Relaxed structures: Cd6SSe5

One point defect at a time was put into Cd6SSe5: S-on-Se antisite (site 4 of 5); Cd vacancy (site 5 of 6). The perfect cell has 36 atoms. Its lattice was held, and the atoms relaxed.

Cd6SSe5 (P3m1), relaxed in PBE (VASP):
{"group": "P3m1", "cell": {"a": 4.356, "c": 21.326}, "sites": [["Cd", "1a", 0, 0, 0.1634], ["Cd", "1a", 0, 0, 0.5011], ["Cd", "1a", 0, 0, 0.839], ["Cd", "1b", "1/3", "2/3", 0.3322], ["Cd", "1b", "1/3", "2/3", 0.67], ["Cd", "1b", "1/3", "2/3", 0.9945], ["S", "1a", 0, 0, 0.9598], ["Se", "1a", 0, 0, 0.2894], ["Se", "1a", 0, 0, 0.6272], ["Se", "1b", "1/3", "2/3", 0.1207], ["Se", "1b", "1/3", "2/3", 0.4583], ["Se", "1b", "1/3", "2/3", 0.7961]]}

A neutral S-on-Se antisite (site 4 of 5) in Cd6SSe5 (P3m1), 36-atom cell, relaxed in PBE (VASP):
{"group": "P31m", "cell": {"a": 7.544, "c": 21.326}, "sites": [["Cd", "1a", 0, 0, 0.3368], ["Cd", "1a", 0, 0, 0.6705], ["Cd", "1a", 0, 0, 0.9942], ["Cd", "2b", "1/3", "2/3", 0.3329], ["Cd", "2b", "1/3", "2/3", 0.6681], ["Cd", "2b", "1/3", "2/3", 0.9951], ["Cd", "3c", 0, 0.3232, 0.4992], ["Cd", "3c", 0, 0.3323, 0.1645], ["Cd", "3c", 0, 0.3346, 0.8386], ["S", "1a", 0, 0, 0.4585], ["S", "3c", 0, 0.3339, 0.9596], ["Se", "1a", 0, 0, 0.1207], ["Se", "1a", 0, 0, 0.7964], ["Se", "2b", "1/3", "2/3", 0.1217], ["Se", "2b", "1/3", "2/3", 0.4589], ["Se", "2b", "1/3", "2/3", 0.7947], ["Se", "3c", 0, 0.3311, 0.2909], ["Se", "3c", 0, 0.3314, 0.6256]]}

A neutral Cd vacancy (site 5 of 6) in Cd6SSe5 (P3m1), 36-atom cell, spin-polarized, relaxed in PBE (VASP):
{"group": "P31m", "cell": {"a": 7.544, "c": 21.326}, "sites": [["Cd", "1a", 0, 0, 0.1616], ["Cd", "1a", 0, 0, 0.5028], ["Cd", "2b", "1/3", "2/3", 0.1611], ["Cd", "2b", "1/3", "2/3", 0.5039], ["Cd", "2b", "1/3", "2/3", 0.8349], ["Cd", "3c", 0, 0.6663, 0.3325], ["Cd", "3c", 0, 0.668, 0.6759], ["Cd", "3c", 0, 0.6716, 0.9893], ["S", "1a", 0, 0, 0.9581], ["S", "2b", "1/3", "2/3", 0.9577], ["Se", "1a", 0, 0, 0.2888], ["Se", "1a", 0, 0, 0.6283], ["Se", "2b", "1/3", "2/3", 0.2884], ["Se", "2b", "1/3", "2/3", 0.6298], ["Se", "3c", 0, 0.666, 0.4589], ["Se", "3c", 0, 0.667, 0.1186], ["Se", "3c", 0, 0.6842, 0.7999]]}
